Relaxed structures: NbN

The outermost plane of Nb on both faces of a (11-20) film of NbN was replaced by Zr, Hf or Ta. The film has 20 atoms in its cell. They relaxed, at the in-plane lattice that an earlier step gave it.

A (11-20) film of NbN, about 8 Å thick, relaxed in PBE:
20
Lattice="5.5671 0 0 0 5.1679 0 0 0 18.9674" pbc="T T F"
N 0 2.584 6.525
N 2.784 2.584 6.525
Nb 4.175 1.118 6.606
Nb 1.392 4.05 6.606
N 0 0 7.974
N 2.784 0 7.974
Nb 1.392 1.646 7.963
Nb 4.175 3.522 7.963
Nb 4.175 0.89 9.484
N 0 2.584 9.484
N 2.784 2.584 9.484
Nb 1.392 4.278 9.484
N 0 0 10.994
N 2.784 0 10.994
Nb 1.392 1.646 11.004
Nb 4.175 3.522 11.004
Nb 4.175 1.118 12.361
N 0 2.584 12.443
N 2.784 2.584 12.443
Nb 1.392 4.05 12.361

A (11-20) film of NbN, about 8 Å thick, with Zr for the outermost Nb, relaxed in PBE:
20
Lattice="5.5671 0 0 0 5.1679 0 0 0 18.9181" pbc="T T F"
Zr 4.175 1.063 6.425
Zr 1.392 4.105 6.425
N 0 2.584 6.578
N 2.784 2.584 6.578
N 0 0 7.922
N 2.784 0 7.922
Nb 1.392 1.674 7.978
Nb 4.175 3.494 7.978
Nb 4.175 0.885 9.459
N 0 2.584 9.459
N 2.784 2.584 9.459
Nb 1.392 4.283 9.459
Nb 1.392 1.674 10.94
Nb 4.175 3.494 10.94
N 0 0 10.996
N 2.784 0 10.996
N 0 2.584 12.34
N 2.784 2.584 12.34
Zr 4.175 1.063 12.493
Zr 1.392 4.105 12.493

A (11-20) film of NbN, about 8 Å thick, with Hf for the outermost Nb, relaxed in PBE:
20
Lattice="5.5671 0 0 0 5.1679 0 0 0 18.9181" pbc="T T F"
Hf 4.175 1.071 6.44
Hf 1.392 4.096 6.44
N 0 2.584 6.58
N 2.784 2.584 6.58
N 0 0 7.9
N 2.784 0 7.9
Nb 1.392 1.677 7.985
Nb 4.175 3.491 7.985
Nb 4.175 0.88 9.459
N 0 2.584 9.459
N 2.784 2.584 9.459
Nb 1.392 4.288 9.459
Nb 1.392 1.677 10.933
Nb 4.175 3.491 10.933
N 0 0 11.018
N 2.784 0 11.018
N 0 2.584 12.338
N 2.784 2.584 12.338
Hf 4.175 1.071 12.478
Hf 1.392 4.096 12.478

A (11-20) film of NbN, about 8 Å thick, with Ta for the outermost Nb, relaxed in PBE:
20
Lattice="5.5671 0 0 0 5.1679 0 0 0 18.9181" pbc="T T F"
N 0 2.584 6.48
N 2.784 2.584 6.48
Ta 4.175 1.122 6.577
Ta 1.392 4.046 6.577
N 0 0 7.938
N 2.784 0 7.938
Nb 1.392 1.642 7.939
Nb 4.175 3.526 7.939
Nb 4.175 0.893 9.459
N 0 2.584 9.459
N 2.784 2.584 9.459
Nb 1.392 4.275 9.459
N 0 0 10.98
N 2.784 0 10.98
Nb 1.392 1.642 10.979
Nb 4.175 3.526 10.979
Ta 4.175 1.122 12.341
Ta 1.392 4.046 12.341
N 0 2.584 12.439
N 2.784 2.584 12.439
